Relaxed structures from a DFT study of interstitial C in BAs (F-43m)

They can include metastable forms, forms that only their symmetry keeps from distorting, and reference structures, such as a clean host or a free molecule. Many lattices were held, and may come from another functional.

A supercell with the defect (32 As, 32 B and 1 C atoms, charge +1, net moment 1 μB), relaxed in r2SCAN:
65
Lattice="0 9.573 0 -9.573 0 0 0 0 9.573" pbc="T T T"
B -2.406 2.413 0.019
B -9.567 4.78 0
B -4.798 4.799 0.003
B -2.387 7.166 0.017
B -0.083 0.019 0.059
B -4.706 9.563 0.054
As -8.374 1.188 1.191
As -3.57 1.206 1.235
As -5.989 3.592 1.198
As -1.191 3.596 1.203
As -8.378 5.995 1.188
As -3.598 5.981 1.202
As -5.985 8.392 1.189
As -1.222 8.371 1.234
B -7.181 0.002 2.395
B -2.396 0.002 2.395
B -9.567 2.393 2.386
B -4.798 2.396 2.406
B -7.18 4.788 2.395
B -2.395 4.788 2.395
B -9.567 7.183 2.404
B -4.798 7.181 2.384
As -5.985 1.184 3.601
As -1.222 1.206 3.556
As -8.378 3.581 3.602
As -3.598 3.595 3.588
As -5.989 5.985 3.592
As -1.191 5.98 3.587
As -8.374 8.388 3.599
As -3.57 8.371 3.555
B -4.706 0.013 4.736
B -0.083 9.557 4.731
B -7.184 2.356 4.827
B -2.387 2.411 4.773
B -9.567 4.797 4.79
B -4.798 4.778 4.787
B -7.174 7.197 4.804
B -2.406 7.164 4.77
As -8.615 1.258 5.925
As -5.776 8.291 5.898
As -3.556 1.212 5.972
As -5.985 3.582 5.999
As -1.222 3.628 5.978
As -3.57 5.949 5.977
As -8.374 5.993 5.995
As -1.236 8.361 5.968
C -7.971 0.002 7.182
B -6.54 0.002 7.182
B -2.394 0.002 7.181
B -4.706 2.448 7.17
B -0.083 2.453 7.199
B -7.181 4.788 7.181
B -2.396 4.788 7.182
B -4.706 7.129 7.193
B -0.083 7.124 7.164
As -1.236 1.215 8.395
As -8.374 3.584 8.368
As -3.57 3.628 8.386
As -1.222 5.949 8.385
As -5.985 5.994 8.364
As -8.615 8.318 8.438
As -3.556 8.365 8.391
As -5.776 1.285 8.465
B -7.183 7.221 9.536
B -7.175 2.38 9.559

A supercell with the defect (108 As, 108 B and 1 C atoms, charge +1, net moment 1 μB), relaxed in r2SCAN:
217
Lattice="0 14.3596 0 -14.3596 0 0 0 0 14.3596" pbc="T T T"
B -4.786 0.001 0.009
B -7.158 2.403 0.009
B -2.421 2.408 0.014
B -14.357 4.781 0
B -9.568 4.791 -0.001
B -4.789 4.799 0.006
B -11.966 7.181 0
B -7.183 7.183 0.003
B -2.389 7.179 0.002
B -4.784 9.563 0.005
B -7.154 11.954 0.012
B -2.415 11.958 0.008
B -0.098 0.017 0.06
B -9.473 14.349 0.056
As -13.165 1.185 1.188
As -8.325 1.203 1.238
As -3.603 1.201 1.211
As -10.767 3.588 1.195
As -5.976 3.6 1.207
As -1.2 3.591 1.198
As -13.162 5.981 1.196
As -8.378 5.987 1.201
As -3.587 5.986 1.201
As -10.771 8.38 1.194
As -5.986 8.374 1.2
As -1.195 8.374 1.201
As -13.17 10.787 1.179
As -8.374 10.769 1.197
As -3.599 10.76 1.206
As -10.763 13.181 1.187
As -5.972 13.159 1.21
As -1.25 13.157 1.238
B -11.966 0.002 2.39
B -2.419 0.005 2.418
B -14.357 2.393 2.387
B -9.568 2.393 2.397
B -4.789 2.4 2.405
B -11.965 4.786 2.392
B -7.182 4.791 2.397
B -2.391 4.79 2.396
B -14.358 7.179 2.393
B -9.575 7.184 2.394
B -4.786 7.18 2.395
B -11.966 9.584 2.382
B -7.181 9.571 2.395
B -2.392 9.57 2.396
B -9.575 11.968 2.385
B -4.784 11.961 2.404
B -0.006 11.971 2.395
B -7.154 14.357 2.418
As -10.77 1.198 3.59
As -5.977 1.199 3.605
As -1.195 1.197 3.591
As -13.162 3.589 3.589
As -8.378 3.594 3.594
As -3.587 3.594 3.594
As -10.77 5.983 3.59
As -5.983 5.985 3.592
As -1.195 5.984 3.592
As -13.164 8.381 3.586
As -8.378 8.376 3.591
As -3.59 8.375 3.592
As -10.771 10.773 3.586
As -5.986 10.766 3.592
As -1.195 10.765 3.592
As -13.162 13.163 3.589
As -8.378 13.163 3.59
As -3.597 13.161 3.604
B -14.357 0 4.786
B -9.575 0 4.786
B -4.786 0 4.786
B -11.966 2.394 4.787
B -7.183 2.396 4.789
B -2.389 2.396 4.785
B -14.358 4.787 4.785
B -9.575 4.788 4.79
B -4.786 4.789 4.787
B -11.966 7.18 4.786
B -7.181 7.18 4.786
B -2.392 7.18 4.786
B -14.358 9.573 4.788
B -9.575 9.572 4.783
B -4.786 9.571 4.786
B -11.966 11.966 4.785
B -7.183 11.964 4.783
B -2.389 11.964 4.788
As -13.162 1.196 5.985
As -8.378 1.196 5.983
As -3.597 1.199 5.97
As -10.771 3.586 5.987
As -5.986 3.593 5.981
As -1.195 3.594 5.981
As -13.164 5.979 5.988
As -8.378 5.984 5.983
As -3.59 5.984 5.982
As -10.77 8.376 5.983
As -5.983 8.374 5.982
As -1.195 8.375 5.982
As -13.162 10.77 5.985
As -8.378 10.765 5.979
As -3.587 10.765 5.98
As -10.77 13.161 5.983
As -5.977 13.16 5.969
As -1.195 13.162 5.982
B -11.966 -0.001 7.182
B -7.154 0.003 7.155
B -9.575 2.392 7.187
B -4.784 2.398 7.169
B -0.006 2.389 7.177
B -11.966 4.776 7.19
B -7.181 4.789 7.178
B -2.392 4.79 7.177
B -14.358 7.181 7.179
B -9.575 7.176 7.179
B -4.786 7.18 7.177
B -11.965 9.574 7.181
B -7.182 9.569 7.175
B -2.391 9.57 7.177
B -14.357 11.967 7.185
B -9.568 11.967 7.175
B -4.789 11.96 7.168
B -2.419 14.354 7.154
As -1.25 1.202 8.335
As -8.325 13.156 8.336
As -10.763 1.178 8.387
As -5.972 1.2 8.363
As -13.17 3.572 8.395
As -8.374 3.59 8.377
As -3.599 3.599 8.367
As -10.771 5.979 8.38
As -5.986 5.985 8.373
As -1.195 5.985 8.372
As -13.162 8.378 8.378
As -8.378 8.372 8.372
As -3.587 8.373 8.373
As -10.767 10.771 8.378
As -5.976 10.759 8.366
As -1.2 10.768 8.375
As -13.165 13.174 8.385
As -3.603 13.158 8.363
B -9.473 0.011 9.517
B -0.098 14.343 9.512
B -4.786 0 9.564
B -11.966 2.349 9.617
B -7.154 2.406 9.561
B -2.415 2.402 9.564
B -9.575 4.779 9.574
B -4.784 4.797 9.568
B -0.006 4.789 9.577
B -11.966 7.179 9.573
B -7.183 7.177 9.57
B -2.389 7.181 9.57
B -14.357 9.579 9.573
B -9.568 9.569 9.574
B -4.789 9.561 9.567
B -11.959 11.984 9.59
B -7.158 11.957 9.563
B -2.421 11.952 9.559
As -13.409 1.257 10.709
As -10.55 13.075 10.682
As -8.324 1.207 10.759
As -3.602 1.201 10.765
As -10.763 3.58 10.788
As -5.972 3.603 10.766
As -1.25 3.631 10.764
As -13.162 5.982 10.77
As -8.378 5.983 10.771
As -3.597 5.996 10.768
As -10.77 8.376 10.769
As -5.977 8.362 10.767
As -1.195 8.375 10.769
As -8.325 10.728 10.763
As -13.165 10.778 10.781
As -3.603 10.756 10.765
As -1.252 13.149 10.756
As -5.971 13.157 10.764
B -0.098 11.906 11.949
C -12.757 0 11.966
B -11.322 0 11.966
B -7.152 0 11.966
B -2.421 0 11.966
B -9.473 2.449 11.955
B -4.786 2.402 11.966
B -0.098 2.454 11.983
B -11.966 4.784 11.968
B -7.154 4.812 11.963
B -2.419 4.812 11.971
B -14.357 7.18 11.966
B -9.575 7.18 11.966
B -4.786 7.18 11.966
B -7.154 9.548 11.969
B -2.419 9.548 11.961
B -11.966 9.576 11.965
B -9.473 11.911 11.977
B -4.786 11.958 11.966
As -10.763 10.779 13.145
As -5.971 1.202 13.169
As -1.252 1.211 13.177
As -13.165 3.581 13.152
As -8.325 3.631 13.17
As -3.603 3.604 13.168
As -10.77 5.983 13.164
As -5.977 5.998 13.166
As -1.195 5.984 13.164
As -13.162 8.377 13.163
As -8.378 8.376 13.162
As -3.597 8.363 13.165
As -1.25 10.728 13.169
As -5.972 10.756 13.167
As -13.409 13.102 13.224
As -8.324 13.152 13.174
As -3.602 13.158 13.168
As -10.55 1.284 13.251
B -11.959 2.376 14.342
B -11.966 12.011 14.315
B -9.575 9.581 14.358
B -0.006 9.571 14.355

A supercell with the defect (32 As, 32 B and 1 C atoms, charge +1, net moment 1 μB), relaxed in HSE06 with r2SCAN's correction to the forces for the k-mesh:
65
Lattice="0 9.5368 0 -9.5368 0 0 0 0 9.5368" pbc="T T T"
B -2.394 2.403 0.018
B -4.777 4.78 0.001
B -2.375 7.138 0.015
B -0.079 0.018 0.057
B -4.686 9.525 0.053
As -8.341 1.181 1.187
As -3.555 1.199 1.231
As -5.965 3.575 1.195
As -1.185 3.58 1.199
As -8.345 5.97 1.183
As -3.584 5.956 1.198
As -1.217 8.336 1.23
As -5.962 8.357 1.185
B -7.151 0.001 2.384
B -2.384 0 2.384
B -9.528 2.383 2.376
B -4.777 2.386 2.395
B -7.15 4.769 2.384
B -2.383 4.769 2.384
B -9.528 7.155 2.392
B -4.777 7.152 2.374
As -1.217 1.199 3.543
As -3.555 8.336 3.542
As -5.962 1.176 3.588
As -8.345 3.565 3.589
As -3.583 3.578 3.575
As -5.965 5.959 3.578
As -1.185 5.955 3.573
As -8.341 8.353 3.585
B -4.686 0.012 4.716
B -0.079 9.52 4.711
B -7.154 2.346 4.808
B -2.375 2.4 4.754
B -9.528 4.777 4.77
B -4.777 4.758 4.768
B -2.394 7.136 4.751
B -7.145 7.168 4.783
As -8.581 1.253 5.901
As -5.752 8.252 5.872
As -1.23 8.327 5.946
As -3.543 1.203 5.95
As -5.962 3.566 5.977
As -1.217 3.611 5.955
As -3.555 5.923 5.955
As -8.341 5.966 5.972
B -4.686 2.437 7.141
B -0.079 7.096 7.135
C -7.94 0.001 7.153
B -6.509 0.001 7.153
B -2.382 0.001 7.153
B -0.08 2.443 7.171
B -7.151 4.769 7.153
B -2.384 4.769 7.153
B -4.686 7.1 7.165
As -8.341 3.568 8.337
As -5.962 5.968 8.333
As -1.23 1.207 8.363
As -5.752 1.282 8.438
As -3.555 3.611 8.354
As -1.217 5.924 8.354
As -8.581 8.282 8.408
As -3.543 8.331 8.359
B -7.145 2.371 9.523
B -9.528 4.761 9.535
B -7.154 7.193 9.497

A supercell with the defect (32 As, 32 B and 1 C atoms, charge +1, net moment 1 μB), relaxed in PBEsol with r2SCAN's correction to the forces for the k-mesh:
65
Lattice="0 9.5552 0 -9.5552 0 0 0 0 9.5552" pbc="T T T"
B -2.399 2.407 0.018
B -4.788 4.789 0.001
B -2.38 7.152 0.016
B -0.079 0.021 0.059
B -4.694 9.542 0.055
As -8.356 1.184 1.19
As -3.562 1.203 1.234
As -5.977 3.582 1.197
As -1.187 3.587 1.201
As -8.361 5.982 1.185
As -3.591 5.967 1.2
As -5.973 8.373 1.187
As -1.219 8.351 1.233
B -7.165 0.001 2.389
B -2.389 0.002 2.389
B -9.546 2.388 2.38
B -4.787 2.391 2.4
B -7.165 4.779 2.389
B -2.388 4.778 2.389
B -9.545 7.169 2.397
B -4.788 7.166 2.378
As -1.219 1.202 3.549
As -3.563 8.35 3.548
As -5.974 1.179 3.595
As -8.361 3.571 3.596
As -3.591 3.586 3.582
As -5.977 5.97 3.585
As -1.187 5.966 3.58
As -8.357 8.37 3.593
B -4.695 0.015 4.725
B -0.08 9.537 4.719
B -7.168 2.351 4.817
B -2.379 2.405 4.762
B -9.546 4.787 4.779
B -4.787 4.768 4.777
B -2.399 7.149 4.76
B -7.159 7.181 4.792
As -8.599 1.259 5.909
As -5.762 8.264 5.882
As -3.549 1.206 5.962
As -5.974 3.572 5.988
As -1.22 3.619 5.965
As -3.562 5.934 5.965
As -8.356 5.977 5.983
As -1.232 8.344 5.957
B -0.079 7.108 7.146
C -7.956 0.002 7.166
B -2.387 0.001 7.166
B -4.695 2.442 7.152
B -0.08 2.448 7.185
B -7.165 4.778 7.166
B -2.389 4.778 7.165
B -4.694 7.113 7.18
B -6.523 9.554 7.169
As -5.973 5.98 8.349
As -1.232 1.21 8.378
As -8.357 3.574 8.353
As -3.563 3.619 8.372
As -1.219 5.934 8.372
As -8.597 8.296 8.427
As -3.55 8.347 8.375
As -5.762 1.285 8.459
B -7.159 2.375 9.541
B -7.167 7.207 9.515
B -9.545 4.77 9.553
